Sb4Ga2PNAs4 (C222)

Sb4Ga2PNAs4 was modelled from In2GaPAs2 (I-4m2; itself made from In2GaAs3 by substitution) by replacing 50% of the P by N in an ordered pattern, then replacing In by Sb.

How was it computed?
Quantum ESPRESSO relaxed the cell in PBE, with GBRV 1.5 ultrasoft PBE pseudopotentials, cutoffs of 50 Ry for the orbitals and 400 Ry for the density, and Gaussian smearing of 0.1 eV.

Computing times, on virtual CPUs of a shared server
Method | k-points | One run
PBE (Quantum ESPRESSO) | 5×5×5 | 4.3 min on 8 CPUs
One run is the wall time to compute the 12-atom cell from scratch, at fixed geometry with those k-points, plus any analysis of its bands, orbitals and charges, which differs between methods.

The cell's proportions changed by 28% as it relaxed. A machine-learned potential finds that this structure, once disturbed, distorts and gains at least 89 meV per atom. The density of states is a broadened average over interpolated bands, and can be 20% or more from the value at the Fermi level itself. The formation energy's elemental references include orthorhombic P.

Where are the atoms?
Orthorhombic, C222 (No. 21), with a = 6.466 Å, b = 15.144 Å, c = 6.321 Å
N 2c (0, 1/2, 1/2)
P 2a (0, 0, 0)
Ga 4k (1/4, 3/4, 0.212)
As 4h (0, 0.1886, 1/2), 4g (0, 0.3477, 0)
Sb 8l (0.250, 0.0664, 0.300)

What does the calculation predict?
Property | PBE
Formation energy (eV/atom) | 0.267
Volume per atom (Å³) | 25.79
Density of states within 0.4 eV of E_F (states/eV per atom) | 0.44

It has no band gap in PBE. Local-orbital LDA in the program CP2K has no result, as it relaxes the crystal to another structure. The machine-learned potential SevenNet-0 has no result, as it relaxes the crystal to another structure.

What is known of its stability?
In PBE it is unstable against its elements.